Relaxed structures: Rb2TiBr6

In Rb2TiBr6, a fraction x of the Br atoms was replaced by Cl. Every composition used one cell of 9 atoms with 6 of these sites, and the atoms and the lattice relaxed.

Rb2TiBr6 (Fm-3m), relaxed in HSE06 (VASP):
{"group": "Fm-3m", "cell": {"a": 10.682}, "sites": [["Br", "24e", 0, 0, 0.2346], ["Rb", "8c", 0.25, 0.25, 0.25], ["Ti", "4a", 0, 0, 0]]}

Rb2TiBr6 (Fm-3m), relaxed in PBEsol (GPAW):
{"group": "Fm-3m", "cell": {"a": 10.399}, "sites": [["Br", "24e", 0, 0, 0.2408], ["Rb", "8c", 0.25, 0.25, 0.25], ["Ti", "4a", 0, 0, 0]]}

Rb2TiBr6 (Fm-3m), relaxed in LDA (Quantum ESPRESSO):
{"group": "Fm-3m", "cell": {"a": 10.095}, "sites": [["Br", "24e", 0, 0, 0.2455], ["Rb", "8c", 0.25, 0.25, 0.25], ["Ti", "4a", 0, 0, 0]]}

Rb2TiBr6 (Fm-3m), relaxed in vdW-DF (SIESTA):
{"group": "Fm-3m", "cell": {"a": 10.849}, "sites": [["Br", "24e", 0, 0, 0.2372], ["Rb", "8c", 0.25, 0.25, 0.25], ["Ti", "4a", 0, 0, 0]]}

Rb2TiBr4Cl2 (I4/mmm), relaxed in PBEsol (GPAW):
{"group": "I4/mmm", "cell": {"a": 7.304, "c": 10.083}, "sites": [["Br", "8h", 0.2434, 0.2434, 0], ["Cl", "4e", 0, 0, 0.2301], ["Rb", "4d", 0, 0.5, 0.25], ["Ti", "2a", 0, 0, 0]]}

Rb2TiBr2Cl4 (I4/mmm), relaxed in PBEsol (GPAW):
{"group": "I4/mmm", "cell": {"a": 7.118, "c": 10.071}, "sites": [["Br", "4e", 0, 0, 0.2499], ["Cl", "8h", 0.2318, 0.2318, 0], ["Rb", "4d", 0, 0.5, 0.25], ["Ti", "2a", 0, 0, 0]]}

Rb2TiBr2Cl4 (I4/mmm), relaxed in r2SCAN (VASP):
{"group": "I4/mmm", "cell": {"a": 7.2, "c": 10.216}, "sites": [["Br", "4e", 0, 0, 0.2477], ["Cl", "8h", 0.2303, 0.2303, 0], ["Rb", "4d", 0, 0.5, 0.25], ["Ti", "2a", 0, 0, 0]]}

Rb2TiBr2Cl4 (I4/mmm), relaxed in LDA (Quantum ESPRESSO):
{"group": "I4/mmm", "cell": {"a": 6.901, "c": 9.765}, "sites": [["Br", "4e", 0, 0, 0.2548], ["Cl", "8h", 0.237, 0.237, 0], ["Rb", "4d", 0, 0.5, 0.25], ["Ti", "2a", 0, 0, 0]]}

Rb2TiBr2Cl4 (I4/mmm), relaxed in vdW-DF (SIESTA):
{"group": "I4/mmm", "cell": {"a": 7.417, "c": 10.468}, "sites": [["Br", "4e", 0, 0, 0.247], ["Cl", "8h", 0.228, 0.228, 0], ["Rb", "4d", 0, 0.5, 0.25], ["Ti", "2a", 0, 0, 0]]}

Rb2TiBrCl5 (I4mm), relaxed in PBEsol (GPAW):
{"group": "I4mm", "cell": {"a": 7.053, "c": 9.981}, "sites": [["Br", "2a", 0, 0, 0.2487], ["Cl", "2a", 0, 0, 0.7621], ["Cl", "8c", 0.2342, 0.2342, 0.9992], ["Rb", "4b", 0, 0.5, 0.2485], ["Ti", "2a", 0, 0, 0.9957]]}

Rb2TiBrCl5 (I4mm), relaxed in r2SCAN (VASP):
{"group": "I4mm", "cell": {"a": 7.133, "c": 10.108}, "sites": [["Br", "2a", 0, 0, 0.2469], ["Cl", "2a", 0, 0, 0.7639], ["Cl", "8c", 0.2327, 0.2327, 0.9991], ["Rb", "4b", 0, 0.5, 0.2484], ["Ti", "2a", 0, 0, 0.996]]}

Rb2TiCl6 (Fm-3m), relaxed in HSE06 (VASP):
{"group": "Fm-3m", "cell": {"a": 10.138}, "sites": [["Cl", "24e", 0, 0, 0.2308], ["Rb", "8c", 0.25, 0.25, 0.25], ["Ti", "4a", 0, 0, 0]]}

Rb2TiCl6 (Fm-3m), relaxed in LDA (Quantum ESPRESSO):
{"group": "Fm-3m", "cell": {"a": 9.57}, "sites": [["Cl", "24e", 0, 0, 0.2422], ["Rb", "8c", 0.25, 0.25, 0.25], ["Ti", "4a", 0, 0, 0]]}

Rb2TiCl6 (Fm-3m), relaxed in vdW-DF (SIESTA):
{"group": "Fm-3m", "cell": {"a": 10.276}, "sites": [["Cl", "24e", 0, 0, 0.2333], ["Rb", "8c", 0.25, 0.25, 0.25], ["Ti", "4a", 0, 0, 0]]}
